Relaxed structures: Ta3Al

Films of Ta3Al with (010) faces were cut to different thicknesses. Each has the bulk's composition, and bare surfaces. Indices refer to the conventional cell of the ordered crystal (Cmcm). The in-plane lattice was held at the bulk's, and all atoms relaxed.

The (010) surface of Ta3Al (Cmcm), 4.7 Å film, relaxed in r2SCAN:
8
Lattice="4.6687 0 0 0 6.2139 0 0 0 15.721" pbc="T T F"
Al 3.502 3.107 6.302
Ta 3.502 0 6.569
Ta 1.167 1.647 6.946
Ta 1.167 4.567 6.946
Ta 3.502 1.46 8.775
Ta 3.502 4.754 8.775
Ta 1.167 3.107 9.152
Al 1.167 0 9.419

The (010) surface of Ta3Al (Cmcm), 4.7 Å film, relaxed in PBEsol:
8
Lattice="4.6565 0 0 0 6.1641 0 0 0 15.721" pbc="T T F"
Al 3.492 3.082 6.284
Ta 3.492 0 6.574
Ta 1.164 1.626 6.96
Ta 1.164 4.538 6.96
Ta 3.492 1.456 8.761
Ta 3.492 4.708 8.761
Ta 1.164 3.082 9.147
Al 1.164 0 9.437

The (010) surface of Ta3Al (Cmcm), 9.5 Å film, relaxed in r2SCAN:
16
Lattice="4.6687 0 0 0 6.2139 0 0 0 20.4703" pbc="T T F"
Ta 1.167 1.526 6.619
Ta 1.167 4.688 6.619
Ta 3.502 0 6.832
Al 3.502 3.107 6.757
Al 1.167 0 8.851
Ta 1.167 3.107 8.976
Ta 3.502 1.517 9.15
Ta 3.502 4.697 9.15
Ta 1.167 1.517 11.32
Ta 1.167 4.697 11.32
Ta 3.502 3.107 11.494
Al 3.502 0 11.619
Ta 1.167 0 13.639
Al 1.167 3.107 13.714
Ta 3.502 1.526 13.852
Ta 3.502 4.688 13.852

The (010) surface of Ta3Al (Cmcm), 9.5 Å film, relaxed in PBEsol:
16
Lattice="4.6565 0 0 0 6.1641 0 0 0 20.4703" pbc="T T F"
Ta 1.164 1.511 6.638
Ta 1.164 4.653 6.638
Al 3.492 3.082 6.761
Ta 3.492 0 6.862
Al 1.164 0 8.866
Ta 1.164 3.082 8.982
Ta 3.492 1.509 9.16
Ta 3.492 4.655 9.16
Ta 1.164 1.509 11.31
Ta 1.164 4.655 11.31
Ta 3.492 3.082 11.488
Al 3.492 0 11.604
Ta 1.164 0 13.608
Al 1.164 3.082 13.709
Ta 3.492 1.511 13.832
Ta 3.492 4.653 13.832

The (010) surface of Ta3Al (Cmcm), 14.2 Å film, relaxed in r2SCAN:
24
Lattice="4.6687 0 0 0 6.2139 0 0 0 25.2196" pbc="T T F"
Ta 1.167 1.532 6.579
Ta 1.167 4.682 6.579
Ta 3.502 0 6.828
Al 3.502 3.107 6.765
Al 1.167 0 8.793
Ta 1.167 3.107 8.942
Ta 3.502 1.509 9.161
Ta 3.502 4.705 9.161
Ta 1.167 1.498 11.263
Ta 1.167 4.716 11.263
Ta 3.502 3.107 11.496
Al 3.502 0 11.699
Al 1.167 3.107 13.521
Ta 1.167 0 13.724
Ta 3.502 1.609 13.956
Ta 3.502 4.605 13.956
Ta 1.167 1.598 16.059
Ta 1.167 4.616 16.059
Ta 3.502 0 16.277
Al 3.502 3.107 16.426
Ta 1.167 3.107 18.391
Al 1.167 0 18.454
Ta 3.502 1.575 18.641
Ta 3.502 4.639 18.641

The (010) surface of Ta3Al (Cmcm), 14.2 Å film, relaxed in PBEsol:
24
Lattice="4.6565 0 0 0 6.1641 0 0 0 25.2196" pbc="T T F"
Ta 1.164 1.514 6.614
Ta 1.164 4.65 6.614
Al 3.492 3.082 6.786
Ta 3.492 0 6.876
Al 1.164 0 8.825
Ta 1.164 3.082 8.959
Ta 3.492 1.507 9.189
Ta 3.492 4.657 9.189
Ta 1.164 1.485 11.267
Ta 1.164 4.679 11.267
Ta 3.492 3.082 11.501
Al 3.492 0 11.697
Al 1.164 3.082 13.523
Ta 1.164 0 13.718
Ta 3.492 1.597 13.953
Ta 3.492 4.567 13.953
Ta 1.164 1.575 16.031
Ta 1.164 4.589 16.031
Ta 3.492 0 16.26
Al 3.492 3.082 16.395
Ta 1.164 3.082 18.344
Al 1.164 0 18.434
Ta 3.492 1.568 18.606
Ta 3.492 4.596 18.606
